Crystal record: Gd4Cu5P7 (I-42m)

The starting structure is Materials Project mp-1224964.

VASP relaxed the atoms and the lattice in PBE+U, with PBE PAW potentials (P, Cu, Gd), a 520 eV cutoff, Gaussian smearing of 0.1 eV, U = 6 eV on Gd f and 5×5×5 k-points along the computed cell's own vectors. The spins are collinear and spin–orbit coupling is left out, so no moment has an orbital part. An atom's moment is the part within a sphere round it, so the atoms' moments needn't add up to the cell's. In a test, a search of spin orders like the one below ended with antiparallel spins for three in four known antiferromagnets, and with parallel ones for seven in eight ferromagnets.

Computing times, on virtual CPUs of a shared server
Method | k-points | Work | Runs | Total CPU time
PBE+U (VASP) | 5×5×5 | 1 cell of 16 atoms, relaxed | 5 | 15 h
A total includes any relaxation, mostly from another method's geometry, and further runs for band edges, spin states, other properties or references, whose cells and meshes can differ.

A machine-learned potential finds that the relaxed structure, once disturbed, distorts and gains about 19 meV per atom or more. The PBE+U formation energy is against the pure elements, each relaxed by the same method, and has no fitted corrections. In a test on known compounds, such values lay typically 0.05 eV per atom from measured enthalpies, and over 0.18 in one case of ten. It doesn't show whether the crystal is stable against other compounds.

Net spin moment of the 16-atom cell: PBE+U gives 28.40 μB
Formation energy: PBE+U gives −0.799 eV/atom
Volume: PBE+U gives 17.35 Å³ per atom

In PBE+U the state given has parallel spins, and no gap or one of under 0.1 eV. Its spins started with sizes of 7 μB on Gd. The crystal was first relaxed from a start with parallel spins, and two other patterns of signs were then tried at that geometry. The first state is the one given. The nearest other had antiparallel spins that cancel, and lay 6 meV per atom of Gd above it. So small a difference leaves the true order open. The relaxation kept the symmetry of the atoms and their starting spins. Any distortions of under 0.02 Å were then averaged out.

The crystal is tetragonal, I-42m (No. 121), with a = 5.291 Å, c = 19.835 Å. These and the sites are of the conventional cell, and the computed one has 16 atoms.

Element | Site | Position | Spin moment in PBE+U (μB)
P | 8i | 0.2541, 0.2541, 0.3266 | −0.04
P | 2b | 0, 0, 1/2 | −0.02
P | 4c | 0, 1/2, 0 | −0.02
Cu | 4e | 0, 0, 0.2506 | −0.03
Cu | 4d | 0, 1/2, 1/4 | −0.02
Cu | 2a | 0, 0, 0 | 0.02
Gd | 8i | 0.2575, 0.2575, 0.1182 | 6.90